Zr4InSiC2 (P-6m2)

This crystal was built from Zr4GaSiC2 (P-6m2) by replacing Ga by In.

We optimised the atoms and lattice with plane-wave r2SCAN in VASP, keeping the symmetry. For comparison we relaxed it with PBEsol (VASP), the machine-learned potential SevenNet-l3i5 and WC (GPAW).

Computing times, on virtual CPUs of a shared AMD EPYC server
Method | k-points | One run
r2SCAN (VASP) | 13×13×3 | not given
r2SCAN (GPAW) | 13×13×3 | 98 s on 6 CPUs
PBEsol (VASP) | 13×13×3 | not given
WC (GPAW) | 13×13×3 | 2.7 min on 2 CPUs
MS2 (VASP) | 13×13×3 | not given
r2SCAN-L (VASP) | 13×13×3 | not given
HSE03 (VASP) | 14×14×4 | not given
SevenNet-l3i5 | n/a | under 1 s on 1 CPU
One run is the wall time to compute the 8-atom cell from scratch, at fixed geometry with those k-points, plus any analysis of its bands, orbitals and charges, which differs between methods. HSE03 (VASP) takes its exact exchange from every second k-point along each axis.

The formation energy's elemental references include diamond-cubic C. The density of states is a broadened average over interpolated bands, and can be 20% or more from the value at the Fermi level itself.

The crystal is hexagonal (P-6m2). Its primitive cell in extended XYZ format, in Å:
8
Lattice="1.6738 0 2.8991 -3.3476 0 0 0 -14.2769 0" pbc="T T T"
C 0 -3.746 1.933
C 0 -10.531 1.933
Si -1.674 -7.138 0.966
In 0 0 0
Zr 0 -5.038 0
Zr 0 -9.239 0
Zr -1.674 -2.514 0.966
Zr -1.674 -11.763 0.966

At 0 K, SevenNet-l3i5 finds no imaginary vibration in a supercell of 32 atoms.

Method | Formation energy (eV/atom) | Volume per atom (Å³) | Bulk modulus (GPa) | Density of states at E_F (states/eV per atom)
r2SCAN | −0.867 | 17.32 | n/a | 0.36
PBEsol | −0.816 | 16.87 | n/a | 0.36
SevenNet-l3i5 | −0.778 | 17.52 | 134 | n/a
WC | −0.829 | 16.83 | n/a | 0.36

It has no band gap in r2SCAN, and the states at the Fermi level are mainly Zr d. It has none in HSE03 either.